Relaxed structures: MoNbAs3

One point defect at a time was put into MoNbAs3: As vacancy (next to 3 Mo and 1 Nb); Mo-on-Nb antisite. The perfect cell has 30 atoms. Its lattice was held, and the atoms relaxed.

A neutral As vacancy (next to 3 Mo and 1 Nb) in MoNbAs3 (C2/m), 30-atom cell, relaxed in r2SCAN:
29
Lattice="6.9731 -4.9582 -0.1386 -6.9731 -4.9582 0.1386 -1.0832 -4.9582 -8.0059" pbc="T T T"
As 0.566 -11.664 -7.774
As 0.566 -8.169 -7.774
Mo -4.039 -9.916 -7
Mo 2.995 -8.294 -6.979
Mo -3.978 -6.58 -6.841
As 5.265 -8.302 -5.661
As -1.734 -9.916 -5.5
As -1.708 -6.572 -5.522
Nb 0.209 -11.586 -5.128
As 2.229 -9.916 -5.107
Nb 0.209 -8.247 -5.128
As 2.257 -6.608 -5.119
Nb 0.255 -4.958 -5.089
As -4.716 -8.267 -4.98
As 3.619 -6.635 -3
As -3.33 -4.958 -2.966
Nb -1.336 -9.916 -2.876
As -3.355 -8.24 -2.862
Nb -1.311 -6.619 -2.887
Nb -1.311 -3.297 -2.887
As 0.648 -8.301 -2.497
As 0.655 -4.958 -2.516
As -6.325 -6.574 -2.359
Mo 2.879 -4.958 -1.107
Mo -4.032 -6.429 -0.96
Mo -4.032 -3.488 -0.96
As 5.323 -4.958 -0.407
As -1.6 -6.667 -0.244
As -1.6 -3.249 -0.244

A neutral Mo-on-Nb antisite in MoNbAs3 (C2/m), 30-atom cell, relaxed in r2SCAN:
30
Lattice="6.9731 -4.9582 -0.1386 -6.9731 -4.9582 0.1386 -1.0832 -4.9582 -8.0059" pbc="T T T"
As 0.567 -11.563 -7.744
As 0.567 -8.269 -7.744
As -6.417 -9.916 -7.553
Mo 3.013 -8.258 -6.977
Mo -3.967 -9.916 -6.83
Mo -3.96 -6.616 -6.838
As 5.278 -8.277 -5.651
As -1.698 -9.916 -5.481
As -1.696 -6.598 -5.513
Nb 0.245 -11.594 -5.132
As 2.253 -9.916 -5.105
Nb 0.245 -8.239 -5.132
As 2.241 -6.581 -5.087
Mo 0.212 -4.958 -5.097
As -4.733 -8.294 -4.948
As 3.633 -6.616 -3.041
Nb -1.311 -9.916 -2.878
As -3.341 -8.259 -2.902
Nb -1.313 -6.589 -2.912
As -3.366 -4.958 -2.898
Nb -1.313 -3.328 -2.912
As 0.646 -4.958 -2.554
As 0.62 -8.251 -2.51
As -6.354 -6.623 -2.371
Mo 2.876 -8.281 -1.153
Mo 2.892 -4.958 -1.164
Mo -4.097 -6.593 -1.014
As 5.335 -4.958 -0.399
As -1.653 -6.599 -0.275
As -1.653 -3.317 -0.275
